Relaxed structures: PuNiC2

Films of PuNiC2 with (010) faces were cut to different thicknesses. Each has the bulk's composition, and bare surfaces. Indices refer to the conventional cell of the ordered crystal (Amm2). The in-plane lattice was held at the bulk's, and all atoms relaxed.

PuNiC2 (Amm2), spin-polarized, relaxed in PBEsol:
{"group": "Amm2", "cell": {"a": 3.582, "b": 4.501, "c": 5.931}, "sites": [["C", "4e", 0.5, 0.1552, 0.6983], ["Ni", "2b", 0.5, 0, 0.3916], ["Pu", "2a", 0, 0, 0.9968]]}

PuNiC2 (Amm2), spin-polarized, relaxed in rVV10:
{"group": "Amm2", "cell": {"a": 3.709, "b": 4.562, "c": 6.106}, "sites": [["C", "4e", 0.5, 0.1511, 0.6972], ["Ni", "2b", 0.5, 0, 0.3899], ["Pu", "2a", 0, 0, 0.0006]]}

The (010) surface of PuNiC2 (Amm2), 4.5 Å film, spin-polarized, relaxed in PBEsol:
8
Lattice="5.931 0 0 0 3.5817 0 0 0 16.6476" pbc="T T F"
C 4.691 1.791 6.756
Ni 0.569 1.791 7.141
Pu 3.124 0 7.152
C 4.753 1.791 8.134
C 1.788 1.791 8.514
Pu 0.158 0 9.495
Ni 3.535 1.791 9.507
C 1.726 1.791 9.892

The (010) surface of PuNiC2 (Amm2), 4.5 Å film, spin-polarized, relaxed in rVV10:
8
Lattice="6.1058 0 0 0 3.7096 0 0 0 16.6476" pbc="T T F"
C 4.867 1.855 6.752
Pu 3.173 0 7.082
Ni 0.613 1.855 7.137
C 4.872 1.855 8.107
C 1.819 1.855 8.54
Ni 3.665 1.855 9.511
Pu 0.12 0 9.565
C 1.814 1.855 9.896

The (010) surface of PuNiC2 (Amm2), 6.8 Å film, spin-polarized, relaxed in PBEsol:
12
Lattice="5.931 0 0 0 3.5817 0 0 0 18.8982" pbc="T T F"
C 4.75 1.791 6.607
Pu 3.039 0 7.087
Ni 0.617 1.791 7.261
C 4.693 1.791 7.958
C 1.81 1.791 8.738
Pu 0.071 0 9.449
Ni 3.593 1.791 9.449
C 1.81 1.791 10.16
C 4.693 1.791 10.94
Ni 0.617 1.791 11.637
Pu 3.039 0 11.811
C 4.75 1.791 12.291

The (010) surface of PuNiC2 (Amm2), 6.8 Å film, spin-polarized, relaxed in rVV10:
12
Lattice="6.1058 0 0 0 3.7096 0 0 0 18.8982" pbc="T T F"
C 4.935 1.855 6.586
Pu 3.078 0 7.022
Ni 0.671 1.855 7.244
C 4.811 1.855 7.912
C 1.868 1.855 8.749
Pu 0.04 0 9.449
Ni 3.701 1.855 9.449
C 1.868 1.855 10.149
C 4.811 1.855 10.986
Ni 0.671 1.855 11.654
Pu 3.078 0 11.876
C 4.935 1.855 12.312

The (010) surface of PuNiC2 (Amm2), 9.0 Å film, spin-polarized, relaxed in PBEsol:
16
Lattice="5.931 0 0 0 3.5817 0 0 0 21.1487" pbc="T T F"
C 4.742 1.791 6.644
Pu 3.057 0 7.107
Ni 0.615 1.791 7.231
C 4.705 1.791 8.001
C 1.819 1.791 8.688
Pu 0.037 0 9.43
Ni 3.598 1.791 9.496
C 1.771 1.791 10.094
C 4.736 1.791 11.055
Pu 3.003 0 11.719
Ni 0.632 1.791 11.652
C 4.785 1.791 12.46
C 1.74 1.791 13.147
Ni 3.58 1.791 13.918
Pu 0.091 0 14.042
C 1.776 1.791 14.505

The (010) surface of PuNiC2 (Amm2), 9.0 Å film, spin-polarized, relaxed in rVV10:
16
Lattice="6.1058 0 0 0 3.7096 0 0 0 21.1487" pbc="T T F"
C 4.935 1.855 6.606
Pu 3.096 0 7.02
Ni 0.677 1.855 7.197
C 4.822 1.855 7.936
C 1.872 1.855 8.692
Pu 0.011 0 9.419
Ni 3.705 1.855 9.469
C 1.825 1.855 10.079
C 4.878 1.855 11.07
Pu 3.063 0 11.73
Ni 0.652 1.855 11.679
C 4.925 1.855 12.456
C 1.769 1.855 13.212
Ni 3.73 1.855 13.952
Pu 0.043 0 14.128
C 1.883 1.855 14.543
